Computed properties of BaLa2Ag3 (P4/mmm)

BaLa2Ag3 was modelled from BaY2Ag3 (P4/mmm) by replacing Y by La.

r2SCAN: meta-GGA DFT (our DFT code), gave the structure
HSE06: hybrid DFT (our DFT code), relaxed for itself

Computing times, on virtual CPUs of a shared AMD EPYC server
Method | k-points | One run
r2SCAN (our DFT code) | 10×10×3 | 39 s on 1 CPU
mBEEF (VASP) | 10×10×3 | not given
r2SCAN+SOC (our DFT code) | 10×10×3 | 46 s on 2 CPUs
HSE06 (our DFT code) | 8×8×3 | 47 s on 4 CPUs
One run is the wall time to compute the 6-atom cell from scratch, at fixed geometry with those k-points, plus any analysis of its bands, orbitals and charges, which differs between methods.

The plasma energy is the unscreened one, from the bands' slopes on the Fermi surface, which was sampled on a fine grid of its own, and not on the k-mesh. It is not the plasmon's energy, which is shifted by transitions between bands. Among metals that have been measured, Drude fits to optical data mostly come within 10% of such values for simple and noble metals. They are up to about 40% lower for transition metals and their compounds, and lower still for strongly correlated ones. The mean over directions is a root mean square. The product ρλ of resistivity and mean free path follows from the Fermi surface alone, which was sampled on a fine grid of its own, and not on the k-mesh. It assumes one mean free path λ for all electrons, and gives neither ρ nor λ by itself. The smaller it is, the less resistivity a thin film's or wire's surfaces add. As a guide to real films it is rough: among metals that have been measured, fits to resistivity against thickness match it for some, and are larger for most, at times tenfold. The mean over directions is a harmonic one, and can be far from the value in any one direction: here the values in the basal plane and along c differ by a factor of up to 1.8. HSE06 tends to make a metal's bands too wide and its moments too large, so a GGA is often nearer to measurement.

data_BaLa2Ag3
_symmetry_space_group_name_H-M 'P4/mmm'
_symmetry_Int_Tables_number 123
_cell_length_a 3.895
_cell_length_b 3.895
_cell_length_c 11.733
_cell_angle_alpha 90
_cell_angle_beta 90
_cell_angle_gamma 90
loop_
_atom_site_label
_atom_site_fract_x
_atom_site_fract_y
_atom_site_fract_z
La1 0 0 0.3388
Ag1 0.5 0.5 0.5
Ag2 0.5 0.5 0.1976
Ba1 0 0 0

Property | Method and value
Formation energy (eV/atom) | r2SCAN gives −0.245, HSE06 gives −0.248
Volume per atom (Å³) | r2SCAN gives 29.67, HSE06 gives 30.32
Drude plasma energy (mean over directions), in eV | r2SCAN gives 4.22
Resistivity times mean free path, ρλ (mean over directions), in 10⁻¹⁶ Ω m² | r2SCAN gives 13.4

It has no band gap in r2SCAN. It has none in HSE06 either. LDA in the program GPAW has no result, as it didn't converge within the allowed steps.

At 0 K, PBEsol in our DFT code finds an imaginary vibration in a supercell of 192 atoms, which may only come from too few k-points, though HSE06 finds no imaginary vibration at the zone centre.